Relaxed structures: SiO2

One point defect at a time was put into SiO2: O vacancy (site 3 of 5); Li interstitial. The perfect cell has 24 atoms. Its lattice was held, and the atoms relaxed.

A neutral O vacancy (site 3 of 5) in SiO2 (C2/c), 24-atom cell, relaxed in PBE (VASP):
{"group": "P-1", "cell": {"a": 7.244, "b": 7.244, "c": 7.248, "alpha": 104.51, "beta": 104.51, "gamma": 119.83}, "sites": [["O", "1c", 0, 0.5, 0], ["O", "2i", 0.0825, 0.3552, 0.672], ["O", "2i", 0.1204, 0.8741, 0.7499], ["O", "2i", 0.1941, 0.2689, 0.0035], ["O", "2i", 0.2775, 0.1913, 0.4892], ["O", "2i", 0.2838, 0.5663, 0.4554], ["O", "2i", 0.369, 0.0645, 0.172], ["O", "2i", 0.4464, 0.7111, 0.0471], ["Si", "2i", 0.135, 0.3104, 0.4645], ["Si", "2i", 0.1791, 0.4602, 0.93], ["Si", "2i", 0.3079, 0.1227, 0.9698], ["Si", "2i", 0.4706, 0.1576, 0.4332]]}

A neutral Li interstitial in SiO2 (C2/c), 24-atom cell, relaxed in PBE (VASP):
25
Lattice="3.6312 -6.2684 -0.0155 3.6312 6.2684 -0.0155 -3.597 0 6.2921" pbc="T T T"
O 5.587 -0.513 0.091
Si 5.49 1.102 0.266
O 3.903 1.556 0.392
Si 4.663 -1.826 0.451
O 0.952 -1.938 1.033
O 2.732 -4.655 1.558
Li 2.732 0.549 1.558
O 4.512 -1.938 2.082
Si 0.801 -1.826 2.664
O 1.561 1.556 2.723
Si -0.026 1.102 2.849
O -0.123 -0.513 3.024
O 0.026 -3.154 3.191
Si 3.752 -1.209 3.345
O 3.809 0.47 3.268
O 2.203 -1.729 3.504
Si 2.9 1.798 3.688
O -0.622 1.837 4.166
O 0.933 4.618 4.704
O 2.489 1.837 5.241
Si -1.033 1.798 5.719
O -0.336 -1.729 5.903
Si -1.885 -1.209 6.062
O -1.942 0.47 6.139
O 1.841 -3.154 6.216
